Relaxed structures: YPd2Si2

The outermost plane of Pd on both faces of a (100) film of YPd2Si2 was replaced by Ni, Pt or Au. The film has 20 atoms in its cell. They relaxed, at the in-plane lattice that an earlier step gave it.

A (100) film of YPd2Si2, about 8 Å thick, relaxed in PBEsol:
20
Lattice="9.9165 0 0 0 4.0943 0 0 0 19.1434" pbc="T T F"
Si 1.21 2.047 6.368
Si 8.707 2.047 6.368
Pd 2.375 0 6.635
Pd 7.542 0 6.635
Y 4.958 2.047 6.706
Y 0 0 8.494
Si 3.792 0 8.54
Si 6.124 0 8.54
Pd 2.453 2.047 8.553
Pd 7.463 2.047 8.553
Pd 2.505 0 10.59
Pd 7.411 0 10.59
Si 1.166 2.047 10.603
Y 4.958 2.047 10.649
Si 8.75 2.047 10.603
Y 0 0 12.437
Pd 2.583 2.047 12.508
Pd 7.333 2.047 12.508
Si 3.749 0 12.776
Si 6.168 0 12.776

A (100) film of YPd2Si2, about 8 Å thick, relaxed in r2SCAN:
20
Lattice="9.9165 0 0 0 4.0943 0 0 0 19.1434" pbc="T T F"
Si 1.205 2.047 6.321
Si 8.711 2.047 6.321
Pd 2.383 0 6.602
Pd 7.534 0 6.602
Y 4.958 2.047 6.655
Y 0 0 8.484
Si 3.793 0 8.524
Si 6.123 0 8.524
Pd 2.442 2.047 8.542
Pd 7.475 2.047 8.542
Pd 2.516 0 10.601
Pd 7.4 0 10.601
Si 1.165 2.047 10.62
Si 8.751 2.047 10.62
Y 4.958 2.047 10.659
Y 0 0 12.488
Pd 2.575 2.047 12.541
Pd 7.341 2.047 12.541
Si 3.753 0 12.822
Si 6.163 0 12.822

A (100) film of YPd2Si2, about 8 Å thick, with Ni for the outermost Pd, relaxed in PBEsol:
20
Lattice="9.9165 0 0 0 4.0943 0 0 0 19.4056" pbc="T T F"
Si 1.275 2.047 6.587
Si 8.641 2.047 6.587
Ni 2.283 0 6.94
Ni 7.633 0 6.94
Y 4.958 2.047 6.86
Y 0 0 8.606
Si 3.781 0 8.618
Si 6.136 0 8.618
Pd 2.463 2.047 8.713
Pd 7.453 2.047 8.713
Pd 2.495 0 10.693
Pd 7.422 0 10.693
Si 1.178 2.047 10.788
Y 4.958 2.047 10.8
Si 8.739 2.047 10.788
Y 0 0 12.546
Ni 2.675 2.047 12.466
Ni 7.242 2.047 12.466
Si 3.683 0 12.819
Si 6.233 0 12.819

A (100) film of YPd2Si2, about 8 Å thick, with Ni for the outermost Pd, relaxed in r2SCAN:
20
Lattice="9.9165 0 0 0 4.0943 0 0 0 19.4056" pbc="T T F"
Si 1.286 2.047 6.544
Si 8.63 2.047 6.544
Y 4.958 2.047 6.805
Ni 2.295 0 6.91
Ni 7.621 0 6.91
Y 0 0 8.59
Si 3.781 0 8.601
Si 6.135 0 8.601
Pd 2.453 2.047 8.701
Pd 7.463 2.047 8.701
Pd 2.505 0 10.704
Pd 7.412 0 10.704
Si 1.177 2.047 10.805
Y 4.958 2.047 10.816
Si 8.74 2.047 10.805
Ni 2.663 2.047 12.495
Ni 7.253 2.047 12.495
Y 0 0 12.6
Si 3.672 0 12.861
Si 6.245 0 12.861

A (100) film of YPd2Si2, about 8 Å thick, with Pt for the outermost Pd, relaxed in PBEsol:
20
Lattice="9.9165 0 0 0 4.0943 0 0 0 19.4056" pbc="T T F"
Si 1.262 2.047 6.413
Si 8.655 2.047 6.413
Pt 2.357 0 6.776
Pt 7.56 0 6.776
Y 4.958 2.047 6.782
Y 0 0 8.622
Si 3.794 0 8.656
Si 6.123 0 8.656
Pd 2.447 2.047 8.705
Pd 7.469 2.047 8.705
Pd 2.511 0 10.701
Pd 7.405 0 10.701
Si 1.165 2.047 10.75
Si 8.752 2.047 10.75
Y 4.958 2.047 10.783
Y 0 0 12.623
Pt 2.602 2.047 12.63
Pt 7.315 2.047 12.63
Si 3.696 0 12.992
Si 6.22 0 12.992

A (100) film of YPd2Si2, about 8 Å thick, with Pt for the outermost Pd, relaxed in r2SCAN:
20
Lattice="9.9165 0 0 0 4.0943 0 0 0 19.4056" pbc="T T F"
Si 1.269 2.047 6.369
Si 8.647 2.047 6.369
Pt 2.368 0 6.742
Pt 7.548 0 6.742
Y 4.958 2.047 6.721
Y 0 0 8.612
Si 3.794 0 8.635
Si 6.123 0 8.635
Pd 2.434 2.047 8.699
Pd 7.482 2.047 8.699
Pd 2.524 0 10.707
Pd 7.392 0 10.707
Si 1.165 2.047 10.771
Y 4.958 2.047 10.793
Si 8.752 2.047 10.771
Y 0 0 12.684
Pt 2.59 2.047 12.663
Pt 7.326 2.047 12.663
Si 3.689 0 13.037
Si 6.227 0 13.037

A (100) film of YPd2Si2, about 8 Å thick, with Au for the outermost Pd, relaxed in PBEsol:
20
Lattice="9.9165 0 0 0 4.0943 0 0 0 19.4056" pbc="T T F"
Si 1.158 2.047 6.462
Si 8.758 2.047 6.462
Au 2.442 0 6.619
Au 7.475 0 6.619
Y 4.958 2.047 6.766
Y 0 0 8.719
Si 3.796 0 8.66
Si 6.121 0 8.66
Pd 2.435 2.047 8.704
Pd 7.482 2.047 8.704
Pd 2.523 0 10.701
Pd 7.393 0 10.701
Si 1.163 2.047 10.746
Y 4.958 2.047 10.687
Si 8.754 2.047 10.746
Y 0 0 12.639
Au 2.516 2.047 12.787
Au 7.4 2.047 12.787
Si 3.8 0 12.943
Si 6.116 0 12.943

A (100) film of YPd2Si2, about 8 Å thick, with Au for the outermost Pd, relaxed in r2SCAN:
20
Lattice="9.9165 0 0 0 4.0943 0 0 0 19.4056" pbc="T T F"
Si 1.156 2.047 6.42
Si 8.761 2.047 6.42
Au 2.456 0 6.582
Au 7.46 0 6.582
Y 4.958 2.047 6.697
Si 3.796 0 8.638
Si 6.12 0 8.638
Y 0 0 8.702
Pd 2.424 2.047 8.703
Pd 7.492 2.047 8.703
Pd 2.534 0 10.703
Pd 7.382 0 10.703
Y 4.958 2.047 10.704
Si 1.162 2.047 10.768
Si 8.754 2.047 10.768
Y 0 0 12.708
Au 2.502 2.047 12.824
Au 7.415 2.047 12.824
Si 3.802 0 12.986
Si 6.114 0 12.986
